Crystal record: MgSc2N (R-3m)

This crystal was modelled from MgSc2O (R-3m) by replacing O by N.

Our DFT code relaxed the cell in r2SCAN, with our DFT code's soft PAW datasets, plane waves to 500 eV, Gaussian smearing of 0.1 eV. A copy was also relaxed with the hybrid HSE06 (our DFT code).

Computing times, on virtual CPUs of a shared AMD EPYC server
Method | k-points | One run
r2SCAN (our DFT code) | 13×13×13 | 48 s on 1 CPU
MS2 (VASP) | 13×13×13 | not given
HSE06 (our DFT code) | 11×11×11 | 34 s on 8 CPUs
HSE12s (our DFT code) | 11×11×11 | 41 s on 8 CPUs
One run is the wall time to compute the 4-atom cell from scratch, at fixed geometry with those k-points, plus any analysis of its bands, orbitals and charges, which differs between methods.

The plasma energy is the unscreened one, from the bands' slopes on the Fermi surface, which was sampled on a fine grid of its own, and not on the k-mesh. It is not the plasmon's energy, which is shifted by transitions between bands. Among metals that have been measured, Drude fits to optical data mostly come within 10% of such values for simple and noble metals. They are up to about 40% lower for transition metals and their compounds, and lower still for strongly correlated ones. The mean over directions is a root mean square, and can be far from the value in any one direction: here the values in the basal plane and along c differ by a factor of up to 1.6. The resistivity is only the part that phonons cause in a perfect, ordered crystal, by the Boltzmann equation with harmonic phonons and no thermal expansion. In tests, half of 74 compounds measured 1.1 to 2 times r2SCAN's value, or 1.2 to 2.1 times PBEsol's, in part from their defects. A quarter measured more, carbides often several times as much, and a few about a third less than was computed. The mean over directions is the inverse of the mean conductivity, and is near a polycrystal's value. HSE06 tends to make a metal's bands too wide and its moments too large, so a GGA is often nearer to measurement.

Trigonal, R-3m (No. 166, hexagonal axes), with a = 3.227 Å, c = 23.531 Å
N 3b (0, 0, 1/2)
Mg 3a (0, 0, 0)
Sc 6c (0, 0, 0.2181)

At 0 K, r2SCAN finds no imaginary vibration in a supercell of 500 atoms.

Method | Formation energy (eV/atom) | Volume per atom (Å³) | Resistivity from phonons at 300 K (mean over directions), in μΩ cm | Drude plasma energy (mean over directions), in eV
r2SCAN | −1.101 | 17.68 | 35.4 | 3.06
HSE06 | −1.050 | 17.57 | n/a | n/a

It has no band gap in r2SCAN, and the states at the Fermi level are mainly Sc d. It has none in HSE06 or HSE12s either.